Computed properties of CsAg3Cl4 (Pm-3m)

CsAg3Cl4 was derived from KCl (Fm-3m) by replacing K by Rb, then replacing Rb by Cs, then replacing 75% of the Cs by Ag in an ordered pattern.

PBEsol: plane-wave DFT (GPAW), gave the structure
MACE-MPA-0: machine-learned potential, relaxed for itself
PBE+D3(BJ): plane-wave DFT (VASP), at the PBEsol geometry

Computing times, on virtual CPUs of a shared server
Method | k-points | One run
PBEsol (GPAW) | 4×4×4 | 36 s on 2 CPUs
PBE+D3(BJ) (VASP) | 4×4×4 | not given
MACE-MPA-0 | n/a | under 1 s on 1 CPU
One run is the wall time to compute the 8-atom cell from scratch, at fixed geometry with those k-points, plus any analysis of its bands, orbitals and charges, which differs between methods.

A machine-learned potential finds that this structure, once disturbed, distorts and gains at least 237 meV per atom.

The crystal is cubic, Pm-3m (No. 221), with a = 5.900 Å. Its sites are Cl 3c (0, 1/2, 1/2), 1a (0, 0, 0); Ag 3d (0, 0, 1/2); Cs 1b (1/2, 1/2, 1/2). Cs has 6 Cl at 2.95 Å; Ag has 6 Cl at 2.95 Å.

Band gap (eV): PBEsol gives 1.00, PBE+D3(BJ) gives 1.19
Formation energy (eV/atom): PBEsol gives −0.554, MACE-MPA-0 gives −0.711
Volume per atom (Å³): PBEsol gives 25.67, MACE-MPA-0 gives 27.72
Bulk modulus (GPa): PBEsol gives 34, MACE-MPA-0 gives 25
Harmonic-mean electron mass (m_e): PBEsol gives 0.284
Shear modulus (GPa): PBEsol gives 9, MACE-MPA-0 gives 7
Debye temperature from elasticity (K): PBEsol gives 157, MACE-MPA-0 gives 140

In PBEsol the gap is indirect; the valence edge is mainly Ag d and Cl p; the conduction edge is mainly Ag s and Cl s.

At 0 K, PBEsol finds it unstable, with imaginary vibration at the zone centre (down to 102i cm⁻¹).